Relaxed structures: KLaRu2O6

A uniaxial stress strained KLaRu2O6 along [001]. Positive strain is tensile. Indices refer to the conventional cell of the ordered crystal (P4/mmm). The atoms and the rest of the lattice relaxed, so that the only stress is the imposed one.

KLaRu2O6 (P4/mmm), -2.4% uniaxial strain along [001], spin-polarized, relaxed in PBE (VASP):
{"group": "P4/mmm", "cell": {"a": 4.043, "c": 7.547}, "sites": [["K", "1c", 0.5, 0.5, 0], ["La", "1d", 0.5, 0.5, 0.5], ["O", "1a", 0, 0, 0], ["O", "1b", 0, 0, 0.5], ["O", "4i", 0, 0.5, 0.2803], ["Ru", "2g", 0, 0, 0.2449]]}

KLaRu2O6 (P4/mmm), -1.2% uniaxial strain along [001], spin-polarized, relaxed in PBE (VASP):
{"group": "P4/mmm", "cell": {"a": 4.024, "c": 7.64}, "sites": [["K", "1c", 0.5, 0.5, 0], ["La", "1d", 0.5, 0.5, 0.5], ["O", "1a", 0, 0, 0], ["O", "1b", 0, 0, 0.5], ["O", "4i", 0, 0.5, 0.28], ["Ru", "2g", 0, 0, 0.2442]]}

KLaRu2O6 (P4/mmm), +1.2% uniaxial strain along [001], spin-polarized, relaxed in PBE (VASP):
{"group": "P4/mmm", "cell": {"a": 3.985, "c": 7.826}, "sites": [["K", "1c", 0.5, 0.5, 0], ["La", "1d", 0.5, 0.5, 0.5], ["O", "1a", 0, 0, 0], ["O", "1b", 0, 0, 0.5], ["O", "4i", 0, 0.5, 0.279], ["Ru", "2g", 0, 0, 0.2425]]}

KLaRu2O6 (P4/mmm), +2.4% uniaxial strain along [001], spin-polarized, relaxed in PBE (VASP):
{"group": "P4/mmm", "cell": {"a": 3.967, "c": 7.919}, "sites": [["K", "1c", 0.5, 0.5, 0], ["La", "1d", 0.5, 0.5, 0.5], ["O", "1a", 0, 0, 0], ["O", "1b", 0, 0, 0.5], ["O", "4i", 0, 0.5, 0.2781], ["Ru", "2g", 0, 0, 0.2419]]}

KLaRu2O6 (P4/mmm), +2.4% uniaxial strain along [001], other dimensions held, spin-polarized, relaxed in PBE (VASP):
{"group": "P4/mmm", "cell": {"a": 4.005, "c": 7.919}, "sites": [["K", "1c", 0.5, 0.5, 0], ["La", "1d", 0.5, 0.5, 0.5], ["O", "1a", 0, 0, 0], ["O", "1b", 0, 0, 0.5], ["O", "4i", 0, 0.5, 0.2791], ["Ru", "2g", 0, 0, 0.2423]]}
